Relaxed structures: CdInAlSe3Te

A uniaxial stress strained CdInAlSe3Te along [100]. Positive strain is tensile. Indices refer to the conventional cell of the ordered crystal (P1). On the tetragonal axes of the simpler crystal in which Se and Te aren't told apart, [100] is of the type <100>. The atoms and the rest of the lattice relaxed, so that the only stress is the imposed one.

CdInAlSe3Te (P1), relaxed in PBEsol (our DFT code):
7
Lattice="5.7986 0 0.0001 -0.0922 0.0054 -5.868 -2.817 5.7872 2.8214" pbc="T T T"
Se 4.011 1.495 -4.469
Al 2.761 0.022 -3.024
In -0.109 2.844 -2.977
Se 1.6 1.498 -1.515
Se -1.545 4.303 -1.355
Cd 5.792 0.008 -0.01
Te 1.573 4.161 1.034

CdInAlSe3Te (P1), relaxed in vdW-DF3-opt2 (Quantum ESPRESSO):
7
Lattice="5.8392 -0.0079 -0.0084 -0.0842 -0.0047 -5.9063 -2.8486 5.8185 2.8539" pbc="T T T"
Se 4.029 1.494 -4.51
Al 2.783 0.014 -3.048
In -0.113 2.853 -2.99
Se 1.631 1.504 -1.527
Se -1.561 4.306 -1.337
Cd 5.833 0.002 -0.016
Te 1.577 4.174 1.035

CdInAlSe3Te (P1), +1.2% uniaxial strain along [100], relaxed in r2SCAN (our DFT code):
7
Lattice="5.9574 0.0017 0.007 -0.1016 0.0041 -5.9397 -2.8891 5.8081 2.8537" pbc="T T T"
Se 4.155 1.475 -4.47
Al 2.834 0.032 -3.06
In -0.115 2.847 -3.013
Se 1.599 1.472 -1.58
Se -1.522 4.351 -1.403
Te 1.559 4.21 1.08
Cd 3.061 5.805 2.853

CdInAlSe3Te (P1), +1.2% uniaxial strain along [100], relaxed in PBEsol (our DFT code):
7
Lattice="5.8681 0.002 0.0047 -0.0979 0.0001 -5.8409 -2.8466 5.766 2.8113" pbc="T T T"
Se 4.064 1.492 -4.448
Al 2.793 0.026 -3.01
In -0.113 2.827 -2.962
Se 1.607 1.489 -1.505
Se -1.55 4.285 -1.341
Te 1.586 4.15 1.032
Cd 3.013 5.765 2.81

CdInAlSe3Te (P1), +2.4% uniaxial strain along [100], relaxed in r2SCAN (our DFT code):
7
Lattice="6.028 0.0035 0.0111 -0.1068 -0.0003 -5.9146 -2.9197 5.787 2.8439" pbc="T T T"
Se 4.209 1.472 -4.451
Cd 2.992 5.774 -3.063
Al 2.866 0.038 -3.047
In -0.119 2.831 -2.999
Se 1.607 1.463 -1.571
Se -1.527 4.335 -1.391
Te 1.571 4.198 1.078

CdInAlSe3Te (P1), +2.4% uniaxial strain along [100], relaxed in PBEsol (our DFT code):
7
Lattice="5.9377 0.0043 0.0092 -0.1034 -0.0047 -5.8151 -2.876 5.745 2.8013" pbc="T T T"
Se 4.118 1.489 -4.428
Al 2.825 0.032 -2.996
Cd 2.948 5.731 -3.006
In -0.117 2.81 -2.949
Se 1.614 1.48 -1.496
Se -1.554 4.268 -1.328
Te 1.599 4.139 1.03

CdInAlSe3Te (P1), +3.6% uniaxial strain along [100], relaxed in r2SCAN (our DFT code):
7
Lattice="6.0986 0.0056 0.0155 -0.112 -0.0042 -5.8909 -2.95 5.766 2.8342" pbc="T T T"
Se 4.263 1.47 -4.431
Al 2.899 0.045 -3.034
In -0.122 2.814 -2.987
Cd 3.025 5.739 -3.041
Se 1.614 1.454 -1.563
Se -1.531 4.319 -1.381
Te 1.583 4.188 1.077

CdInAlSe3Te (P1), +3.6% uniaxial strain along [100], relaxed in PBEsol (our DFT code):
7
Lattice="6.0073 0.0072 0.0131 -0.1083 -0.0089 -5.7908 -2.9053 5.7239 2.7917" pbc="T T T"
Se 4.172 1.487 -4.409
Al 2.858 0.038 -2.983
Cd 2.981 5.698 -2.984
In -0.12 2.794 -2.936
Se 1.621 1.471 -1.487
Se -1.558 4.252 -1.316
Te 1.612 4.128 1.028

CdInAlSe3Te (P1), +3.6% uniaxial strain along [100], relaxed in vdW-DF3-opt2 (Quantum ESPRESSO):
7
Lattice="6.0492 -0.0015 0.0054 -0.1015 -0.018 -5.827 -2.9375 5.7553 2.822" pbc="T T T"
Se 4.188 1.487 -4.449
Al 2.88 0.03 -3.006
Cd 2.998 5.714 -2.994
In -0.124 2.802 -2.949
Se 1.654 1.478 -1.498
Se -1.574 4.256 -1.299
Te 1.616 4.14 1.029

CdInAlSe3Te (P1), +3.6% uniaxial strain along [100], other dimensions held, relaxed in r2SCAN (our DFT code):
7
Lattice="6.0986 0.0001 0.0019 -0.0987 0.0089 -5.9652 -2.9618 5.8308 2.8637" pbc="T T T"
Se 4.283 1.469 -4.472
Al 2.905 0.045 -3.075
Cd 3.028 5.823 -3.105
In -0.113 2.859 -3.029
Se 1.606 1.461 -1.607
Se -1.522 4.391 -1.432
Te 1.561 4.242 1.094

CdInAlSe3Te (P1), +3.6% uniaxial strain along [100], other dimensions held, relaxed in PBEsol (our DFT code):
7
Lattice="6.0073 0 0 -0.0955 0.0054 -5.868 -2.9184 5.7872 2.8214" pbc="T T T"
Se 4.192 1.484 -4.452
Cd 2.983 5.778 -3.051
Al 2.863 0.039 -3.024
In -0.111 2.839 -2.98
Se 1.611 1.478 -1.532
Se -1.549 4.325 -1.371
Te 1.587 4.18 1.046
